Relaxed structures: Sr2TiMnO6

Biaxial strain was applied to Sr2TiMnO6 in the (001) plane. Positive strain is tensile. The atoms and the rest of the lattice relaxed, so that the only stress is the imposed one.

Sr2TiMnO6 (P4/mmm), spin-polarized, not the ground state, relaxed in PBEsol (GPAW):
{"group": "P4/mmm", "cell": {"a": 3.857, "c": 7.654}, "sites": [["Mn", "1b", 0, 0, 0.5], ["O", "2e", 0, 0.5, 0.5], ["O", "2f", 0, 0.5, 0], ["O", "2g", 0, 0, 0.2557], ["Sr", "2h", 0.5, 0.5, 0.2562], ["Ti", "1a", 0, 0, 0]]}

Sr2TiMnO6 (P4/mmm), -1.6% biaxial strain in the (001) plane, spin-polarized, not the ground state, relaxed in PBEsol (GPAW):
{"group": "P4/mmm", "cell": {"a": 3.795, "c": 7.73}, "sites": [["Mn", "1b", 0, 0, 0.5], ["O", "2e", 0, 0.5, 0.5], ["O", "2f", 0, 0.5, 0], ["O", "2g", 0, 0, 0.2559], ["Sr", "2h", 0.5, 0.5, 0.2567], ["Ti", "1a", 0, 0, 0]]}

Sr2TiMnO6 (P4/mmm), -0.8% biaxial strain in the (001) plane, spin-polarized, not the ground state, relaxed in PBEsol (GPAW):
{"group": "P4/mmm", "cell": {"a": 3.826, "c": 7.692}, "sites": [["Mn", "1b", 0, 0, 0.5], ["O", "2e", 0, 0.5, 0.5], ["O", "2f", 0, 0.5, 0], ["O", "2g", 0, 0, 0.2558], ["Sr", "2h", 0.5, 0.5, 0.2564], ["Ti", "1a", 0, 0, 0]]}

Sr2TiMnO6 (P4/mmm), +0.8% biaxial strain in the (001) plane, spin-polarized, not the ground state, relaxed in PBEsol (GPAW):
{"group": "P4/mmm", "cell": {"a": 3.888, "c": 7.618}, "sites": [["Mn", "1b", 0, 0, 0.5], ["O", "2e", 0, 0.5, 0.5], ["O", "2f", 0, 0.5, 0], ["O", "2g", 0, 0, 0.2556], ["Sr", "2h", 0.5, 0.5, 0.2561], ["Ti", "1a", 0, 0, 0]]}

Sr2TiMnO6 (P4/mmm), +1.6% biaxial strain in the (001) plane, spin-polarized, not the ground state, relaxed in PBEsol (GPAW):
{"group": "P4/mmm", "cell": {"a": 3.919, "c": 7.583}, "sites": [["Mn", "1b", 0, 0, 0.5], ["O", "2e", 0, 0.5, 0.5], ["O", "2f", 0, 0.5, 0], ["O", "2g", 0, 0, 0.2555], ["Sr", "2h", 0.5, 0.5, 0.256], ["Ti", "1a", 0, 0, 0]]}

Sr2TiMnO6 (P4/mmm), +1.6% biaxial strain in the (001) plane, other dimensions held, spin-polarized, not the ground state, relaxed in PBEsol (GPAW):
{"group": "P4/mmm", "cell": {"a": 3.919, "c": 7.654}, "sites": [["Mn", "1b", 0, 0, 0.5], ["O", "2e", 0, 0.5, 0.5], ["O", "2f", 0, 0.5, 0], ["O", "2g", 0, 0, 0.2556], ["Sr", "2h", 0.5, 0.5, 0.2564], ["Ti", "1a", 0, 0, 0]]}
